Relaxed structures: Ca3In2Ge4

In Ca3In2Ge4, every In atom was replaced by Mg or Cd. Each began in the structure of Ca3In2Ge4, and the atoms and the lattice relaxed within its symmetry.

Ca3In2Ge4 (C2/m), relaxed in WC (SIESTA):
{"group": "C2/m", "cell": {"a": 12.223, "b": 4.217, "c": 9.082, "beta": 112.61}, "sites": [["Ca", "2a", 0, 0, 0], ["Ca", "4i", 0.1127, 0.5, 0.6928], ["Ge", "4i", 0.0774, 0, 0.3974], ["Ge", "4i", 0.2031, 0.5, 0.0388], ["In", "4i", 0.195, 0.5, 0.3391]]}

Ca3Mg2Ge4 (C2/m), relaxed in PBEsol (GPAW):
{"group": "C2/m", "cell": {"a": 11.748, "b": 4.272, "c": 8.625, "beta": 107.45}, "sites": [["Ca", "2a", 0, 0, 0], ["Ca", "4i", 0.1105, 0.5, 0.7029], ["Ge", "4i", 0.0733, 0, 0.4103], ["Ge", "4i", 0.2133, 0.5, 0.0603], ["Mg", "4i", 0.1935, 0.5, 0.3632]]}

Ca3Mg2Ge4 (C2/m), relaxed in WC (SIESTA):
{"group": "C2/m", "cell": {"a": 11.808, "b": 4.286, "c": 8.642, "beta": 107.73}, "sites": [["Ca", "2a", 0, 0, 0], ["Ca", "4i", 0.1105, 0.5, 0.7024], ["Ge", "4i", 0.0722, 0, 0.408], ["Ge", "4i", 0.2101, 0.5, 0.0586], ["Mg", "4i", 0.1939, 0.5, 0.3638]]}

Ca3Cd2Ge4 (C2/m), relaxed in PBEsol (GPAW):
{"group": "C2/m", "cell": {"a": 11.516, "b": 4.339, "c": 8.481, "beta": 105.73}, "sites": [["Ca", "2a", 0, 0, 0], ["Ca", "4i", 0.1156, 0.5, 0.7013], ["Cd", "4i", 0.1951, 0.5, 0.3661], ["Ge", "4i", 0.0648, 0, 0.3964], ["Ge", "4i", 0.2074, 0.5, 0.0543]]}

Ca3Cd2Ge4 (C2/m), relaxed in WC (SIESTA):
{"group": "C2/m", "cell": {"a": 11.572, "b": 4.35, "c": 8.499, "beta": 105.99}, "sites": [["Ca", "2a", 0, 0, 0], ["Ca", "4i", 0.1157, 0.5, 0.701], ["Cd", "4i", 0.1963, 0.5, 0.3679], ["Ge", "4i", 0.0634, 0, 0.3938], ["Ge", "4i", 0.2052, 0.5, 0.0536]]}

Ca3Cd2Ge4 (C2/m), held on the lattice of Ca3In2Ge4, relaxed in r2SCAN (VASP):
{"group": "C2/m", "cell": {"a": 12.496, "b": 4.185, "c": 9.076, "beta": 112.5}, "sites": [["Ca", "2a", 0, 0, 0], ["Ca", "4i", 0.1165, 0.5, 0.697], ["Cd", "4i", 0.1911, 0.5, 0.353], ["Ge", "4i", 0.0722, 0, 0.4157], ["Ge", "4i", 0.2027, 0.5, 0.0453]]}

Ca3Cd2Ge4 (C2/m), held on the lattice of Ca3In2Ge4, relaxed in PBEsol (GPAW):
{"group": "C2/m", "cell": {"a": 12.062, "b": 4.222, "c": 9.021, "beta": 112.18}, "sites": [["Ca", "2a", 0, 0, 0], ["Ca", "4i", 0.1194, 0.5, 0.6974], ["Cd", "4i", 0.1885, 0.5, 0.3523], ["Ge", "4i", 0.0719, 0, 0.4148], ["Ge", "4i", 0.2052, 0.5, 0.0492]]}

Ca3Cd2Ge4 (C2/m), held on the lattice of Ca3In2Ge4, relaxed in WC (SIESTA):
{"group": "C2/m", "cell": {"a": 12.212, "b": 4.219, "c": 9.081, "beta": 112.56}, "sites": [["Ca", "2a", 0, 0, 0], ["Ca", "4i", 0.1196, 0.5, 0.6969], ["Cd", "4i", 0.1902, 0.5, 0.3537], ["Ge", "4i", 0.0707, 0, 0.4132], ["Ge", "4i", 0.2026, 0.5, 0.0471]]}
